Relaxed structures: SiGeO4

In SiGeO4, every Si atom was replaced by C, Ti or Sn. Each began in the structure of SiGeO4, and the atoms and the lattice relaxed within its symmetry.

SiGeO4 (I-4), relaxed in optB86b-vdW (VASP):
{"group": "I-4", "cell": {"a": 4.894, "c": 7.474}, "sites": [["Ge", "2c", 0, 0.5, 0.25], ["O", "8g", 0.1449, 0.2389, 0.1204], ["Si", "2a", 0, 0, 0]]}

SiGeO4 (I-4), relaxed in vdW-DF2 (VASP):
{"group": "I-4", "cell": {"a": 5.02, "c": 7.558}, "sites": [["Ge", "2c", 0, 0.5, 0.25], ["O", "8g", 0.1375, 0.2369, 0.1199], ["Si", "2a", 0, 0, 0]]}

SiGeO4 (I-4), relaxed in vdW-DF-cx (SIESTA):
{"group": "I-4", "cell": {"a": 4.781, "c": 7.467}, "sites": [["Ge", "2c", 0, 0.5, 0.25], ["O", "8g", 0.1676, 0.2378, 0.1199], ["Si", "2a", 0, 0, 0]]}

GeCO4 (I-4), relaxed in optB86b-vdW (VASP):
{"group": "I-4", "cell": {"a": 4.444, "c": 6.652}, "sites": [["C", "2a", 0, 0, 0], ["Ge", "2c", 0, 0.5, 0.25], ["O", "8g", 0.1721, 0.2005, 0.1148]]}

GeCO4 (I-4), relaxed in vdW-DF2 (VASP):
{"group": "I-4", "cell": {"a": 4.555, "c": 6.783}, "sites": [["C", "2a", 0, 0, 0], ["Ge", "2c", 0, 0.5, 0.25], ["O", "8g", 0.1677, 0.1993, 0.1141]]}

GeCO4 (I-4), relaxed in vdW-DF-cx (SIESTA):
{"group": "I-4", "cell": {"a": 4.403, "c": 6.663}, "sites": [["C", "2a", 0, 0, 0], ["Ge", "2c", 0, 0.5, 0.25], ["O", "8g", 0.1837, 0.196, 0.1148]]}

TiGeO4 (I-4), relaxed in optB86b-vdW (VASP):
{"group": "I-4", "cell": {"a": 5.334, "c": 8.09}, "sites": [["Ge", "2c", 0, 0.5, 0.25], ["O", "8g", 0.117, 0.2558, 0.1266], ["Ti", "2a", 0, 0, 0]]}

TiGeO4 (I-4), relaxed in vdW-DF2 (VASP):
{"group": "I-4", "cell": {"a": 5.517, "c": 8.227}, "sites": [["Ge", "2c", 0, 0.5, 0.25], ["O", "8g", 0.1043, 0.2548, 0.1263], ["Ti", "2a", 0, 0, 0]]}

SnGeO4 (I-4), relaxed in optB86b-vdW (VASP):
{"group": "I-4", "cell": {"a": 5.353, "c": 7.585}, "sites": [["Ge", "2c", 0, 0.5, 0.25], ["O", "8g", 0.1665, 0.2723, 0.1289], ["Sn", "2a", 0, 0, 0]]}

SnGeO4 (I-4), relaxed in vdW-DF2 (VASP):
{"group": "I-4", "cell": {"a": 5.498, "c": 7.845}, "sites": [["Ge", "2c", 0, 0.5, 0.25], ["O", "8g", 0.1594, 0.271, 0.1293], ["Sn", "2a", 0, 0, 0]]}

TiGeO4 (I-4), held on the lattice of SiGeO4, relaxed in optB86b-vdW (VASP):
{"group": "I-4", "cell": {"a": 4.894, "c": 7.471}, "sites": [["Ge", "2c", 0, 0.5, 0.25], ["O", "8g", 0.1847, 0.2574, 0.1263], ["Ti", "2a", 0, 0, 0]]}

TiGeO4 (I-4), held on the lattice of SiGeO4, relaxed in vdW-DF2 (VASP):
{"group": "I-4", "cell": {"a": 5.019, "c": 7.56}, "sites": [["Ge", "2c", 0, 0.5, 0.25], ["O", "8g", 0.1798, 0.2562, 0.1261], ["Ti", "2a", 0, 0, 0]]}
